Relaxed structures: SrCd2Sb2

Films of SrCd2Sb2 with (11-20) faces were cut to different thicknesses. Each has the bulk's composition, and bare surfaces. The in-plane lattice was held at the bulk's, and all atoms relaxed.

The (11-20) surface of SrCd2Sb2 (P-3m1), 4.7 Å film, relaxed in PBEsol (VASP):
10
Lattice="7.7368 0 0 0 8.1512 0 0 0 15.353" pbc="T T F"
Sb 5.759 1.407 6.243
Sb 1.977 6.744 6.243
Cd 2.92 1.185 6.907
Sr 0 4.076 6.891
Cd 4.816 6.966 6.907
Cd 4.816 2.89 8.446
Cd 2.92 5.261 8.446
Sr 0 0 8.462
Sb 1.977 2.669 9.11
Sb 5.759 5.482 9.11

The (11-20) surface of SrCd2Sb2 (P-3m1), 7.1 Å film, relaxed in PBEsol (VASP):
15
Lattice="7.7368 0 0 0 8.1512 0 0 0 17.706" pbc="T T F"
Sb 5.75 1.384 6.279
Sb 1.986 6.767 6.279
Sr 0 4.076 6.591
Cd 2.976 1.208 6.82
Cd 4.76 6.944 6.82
Sr 0 0 8.853
Cd 5.132 2.485 8.853
Sb 1.918 2.856 8.853
Sb 5.819 5.295 8.853
Cd 2.604 5.666 8.853
Cd 2.976 1.208 10.886
Cd 4.76 6.944 10.886
Sr 0 4.076 11.115
Sb 5.75 1.384 11.427
Sb 1.986 6.767 11.427

The (11-20) surface of SrCd2Sb2 (P-3m1), 9.4 Å film, relaxed in PBEsol (VASP):
20
Lattice="7.7368 0 0 0 8.1512 0 0 0 20.059" pbc="T T F"
Sb 5.704 1.436 6.268
Sb 2.033 6.715 6.268
Sr 0 4.076 6.7
Cd 2.934 1.183 6.843
Cd 4.803 6.968 6.843
Sr 0 0 8.627
Cd 4.945 2.657 8.753
Cd 2.792 5.494 8.753
Sb 1.904 2.773 8.926
Sb 5.833 5.379 8.926
Sb 5.833 1.303 11.133
Sb 1.904 6.848 11.133
Cd 2.792 1.418 11.306
Cd 4.945 6.733 11.306
Sr 0 4.076 11.432
Cd 4.803 2.892 13.216
Cd 2.934 5.259 13.216
Sr 0 0 13.359
Sb 2.033 2.639 13.791
Sb 5.704 5.512 13.791
